Relaxed structures: SrS

Biaxial strain was applied to SrS in the (111) plane. Positive strain is tensile. The atoms and the rest of the lattice relaxed, so that the only stress is the imposed one.

SrS (Fm-3m), +1.5% biaxial strain in the (111) plane, relaxed in PBEsol (Quantum ESPRESSO):
{"group": "R-3m", "cell": {"a": 4.283, "c": 10.21}, "sites": [["S", "3b", 0, 0, 0.5], ["Sr", "3a", 0, 0, 0]]}

SrS (Fm-3m), +1.5% biaxial strain in the (111) plane, relaxed in LDA (ABINIT):
{"group": "R-3m", "cell": {"a": 4.237, "c": 10.09}, "sites": [["S", "3b", 0, 0, 0.5], ["Sr", "3a", 0, 0, 0]]}

SrS (Fm-3m), +1.5% biaxial strain in the (111) plane, relaxed in r2SCAN (VASP):
{"group": "R-3m", "cell": {"a": 4.341, "c": 10.355}, "sites": [["S", "3b", 0, 0, 0.5], ["Sr", "3a", 0, 0, 0]]}

SrS (Fm-3m), +3% biaxial strain in the (111) plane, relaxed in PBEsol (Quantum ESPRESSO):
{"group": "R-3m", "cell": {"a": 4.347, "c": 10.08}, "sites": [["S", "3b", 0, 0, 0.5], ["Sr", "3a", 0, 0, 0]]}

SrS (Fm-3m), +3% biaxial strain in the (111) plane, relaxed in LDA (ABINIT):
{"group": "R-3m", "cell": {"a": 4.299, "c": 9.954}, "sites": [["S", "3b", 0, 0, 0.5], ["Sr", "3a", 0, 0, 0]]}

SrS (Fm-3m), +3% biaxial strain in the (111) plane, relaxed in r2SCAN (VASP):
{"group": "R-3m", "cell": {"a": 4.405, "c": 10.233}, "sites": [["S", "3b", 0, 0, 0.5], ["Sr", "3a", 0, 0, 0]]}

SrS (Fm-3m), +4.5% biaxial strain in the (111) plane, relaxed in PBEsol (Quantum ESPRESSO):
{"group": "R-3m", "cell": {"a": 4.41, "c": 9.946}, "sites": [["S", "3b", 0, 0, 0.5], ["Sr", "3a", 0, 0, 0]]}

SrS (Fm-3m), +4.5% biaxial strain in the (111) plane, relaxed in LDA (ABINIT):
{"group": "R-3m", "cell": {"a": 4.362, "c": 9.813}, "sites": [["S", "3b", 0, 0, 0.5], ["Sr", "3a", 0, 0, 0]]}

SrS (Fm-3m), +4.5% biaxial strain in the (111) plane, relaxed in r2SCAN (VASP):
{"group": "R-3m", "cell": {"a": 4.469, "c": 10.107}, "sites": [["S", "3b", 0, 0, 0.5], ["Sr", "3a", 0, 0, 0]]}

SrS (Fm-3m), +4.5% biaxial strain in the (111) plane, other dimensions held, relaxed in PBEsol (Quantum ESPRESSO):
{"group": "R-3m", "cell": {"a": 4.41, "c": 10.337}, "sites": [["S", "3b", 0, 0, 0.5], ["Sr", "3a", 0, 0, 0]]}

SrS (Fm-3m), +4.5% biaxial strain in the (111) plane, other dimensions held, relaxed in LDA (ABINIT):
{"group": "R-3m", "cell": {"a": 4.362, "c": 10.224}, "sites": [["S", "3b", 0, 0, 0.5], ["Sr", "3a", 0, 0, 0]]}

SrS (Fm-3m), +4.5% biaxial strain in the (111) plane, other dimensions held, relaxed in r2SCAN (VASP):
{"group": "R-3m", "cell": {"a": 4.469, "c": 10.476}, "sites": [["S", "3b", 0, 0, 0.5], ["Sr", "3a", 0, 0, 0]]}
